Relaxed structures: CsCNO

Films of CsCNO with (100) faces were cut to different thicknesses. Each has the bulk's composition, and bare surfaces. The in-plane lattice was held at the bulk's, and all atoms relaxed.

CsCNO (Pnma), relaxed in PBEsol (GPAW):
{"group": "Pnma", "cell": {"a": 7.787, "b": 6.421, "c": 7.479}, "sites": [["C", "4c", 0.1676, 0.25, 0.5351], ["Cs", "4c", 0.1855, 0.25, 0.031], ["N", "4c", 0.2129, 0.75, 0.9339], ["O", "4c", 0.0469, 0.25, 0.639]]}

The (100) surface of CsCNO (Pnma), 3.9 Å film, relaxed in PBEsol (GPAW):
8
Lattice="6.4164 0 0 0 7.4749 0 0 0 16.15" pbc="T T F"
O 4.812 1.477 6.74
C 4.812 0.292 7.036
N 4.812 6.609 7.342
Cs 1.604 0.132 7.681
Cs 4.812 3.869 8.469
N 1.604 2.872 8.808
C 1.604 4.029 9.114
O 1.604 5.214 9.41

The (100) surface of CsCNO (Pnma), 7.8 Å film, relaxed in PBEsol (GPAW):
16
Lattice="6.4164 0 0 0 7.4749 0 0 0 20.04" pbc="T T F"
O 4.812 0.986 6.638
C 4.812 0.113 7.486
Cs 4.812 3.839 7.485
N 1.604 3.678 8.154
N 4.812 6.737 8.332
Cs 1.604 0.64 8.679
C 1.604 4.468 9.056
O 1.604 5.275 9.976
O 4.812 2.2 10.064
C 4.812 3.007 10.984
Cs 4.812 6.835 11.361
N 1.604 0.738 11.708
N 4.812 3.797 11.886
Cs 1.604 3.636 12.555
C 1.604 7.362 12.554
O 1.604 6.489 13.402

The (100) surface of CsCNO (Pnma), 11.7 Å film, relaxed in PBEsol (GPAW):
24
Lattice="6.4164 0 0 0 7.4749 0 0 0 23.9301" pbc="T T F"
O 4.812 0.998 6.515
C 4.812 0.157 7.392
Cs 4.812 3.803 7.605
N 1.604 3.359 8.083
N 4.812 6.814 8.274
Cs 1.604 0.331 8.557
C 1.604 4.165 8.971
O 1.604 4.995 9.869
O 4.812 2.688 10.432
C 4.812 3.459 11.378
Cs 4.812 7.165 11.387
N 1.604 0.475 11.62
N 4.812 4.213 12.31
Cs 1.604 3.428 12.543
C 1.604 7.196 12.552
O 1.604 6.425 13.498
O 4.812 1.257 14.061
C 4.812 0.428 14.959
Cs 4.812 4.068 15.373
N 1.604 3.077 15.656
N 4.812 7.096 15.847
Cs 1.604 0.066 16.325
C 1.604 3.895 16.538
O 1.604 4.736 17.415
